CsRbTeSeS4 (P1)

CsRbTeSeS4 was built from RbSeS2 (P1) by replacing 50% of the Se by Te in an ordered pattern, then making a 1 + 1 superlattice of Rb and Cs (100) planes (on the ordered crystal's own axes).

How was it computed?
PBEsol: plane-wave DFT (our DFT code), gave the structure
G0W0@r2SCAN: many-body GW (VASP), at the PBEsol geometry

Computing times, on virtual CPUs of a shared Intel Xeon server
Method | k-points | One run
PBEsol (our DFT code) | 4×4×3 | 1.7 min on 1 CPU
r2SCAN (our DFT code) | 4×4×3 | 80 s on 1 CPU
mTASK (VASP) | 4×4×3 | not given
HSEsol (VASP) | 2×2×2 | not given
HSE06 (our DFT code) | 3×3×2 | 2.8 min on 1 CPU
G0W0@r2SCAN (VASP) | 3×2×2 | not given
evGW@r2SCAN (VASP) | 3×2×2 | not given
One run is the wall time to compute the 8-atom cell from scratch, at fixed geometry with those k-points, plus any analysis of its bands, orbitals and charges, which differs between methods. Semilocal runs correct the energies, forces and stresses of HSE06 (our DFT code) for a coarse k-mesh, and a single run's time leaves them out.

The G0W0@r2SCAN k-mesh misses a band edge, which was reached by a step of 0.08 eV along the PBEsol bands. Spin-orbit coupling is left out of the properties listed below, though the crystal holds Te. The formation energy's elemental references include the S8 molecule. A review of the runs doubts the volume per atom, band gap and formation energy from r2SCAN (our DFT code), as this method may have relaxed the cell to another structure than the given one.

What does the calculation predict?
Method | Band gap (eV) | Formation energy (eV/atom) | Volume per atom (Å³)
PBEsol | 1.24 | −0.544 | 31.73
G0W0@r2SCAN | 2.28 | n/a | n/a

In PBEsol the gap is nearly direct; the valence edge is mainly S p; the conduction edge is mainly S p, Te p and Se p. evGW@r2SCAN tends to overestimate gaps. The self-consistent evGW@r2SCAN in the program VASP gives a band gap of 2.56 eV. The hybrid HSE06 in our DFT code disagrees on the volume per atom, giving 34.14 Å³. r2SCAN in our DFT code disagrees on the volume per atom, giving 34.06 Å³.

What is known of its stability?
At 0 K, r2SCAN in our DFT code finds no imaginary vibration at the zone centre.

Where are the atoms?
data_CsRbTeSeS4
_symmetry_space_group_name_H-M 'P1'
_symmetry_Int_Tables_number 1
_cell_length_a 6.211
_cell_length_b 6.296
_cell_length_c 7.209
_cell_angle_alpha 88.36
_cell_angle_beta 72.58
_cell_angle_gamma 71.12
loop_
_atom_site_label
_atom_site_fract_x
_atom_site_fract_y
_atom_site_fract_z
S1 0.1012 0.4943 0.166
S2 0.1939 0.2985 0.3859
S3 0.5273 0.9861 0.7104
S4 0.6434 0.7333 0.8856
Te1 0.5069 0.3942 0.8468
Se1 0.898 0.1491 0.5224
Cs1 0.9974 0.0229 0.015
Rb1 0.4554 0.6822 0.3805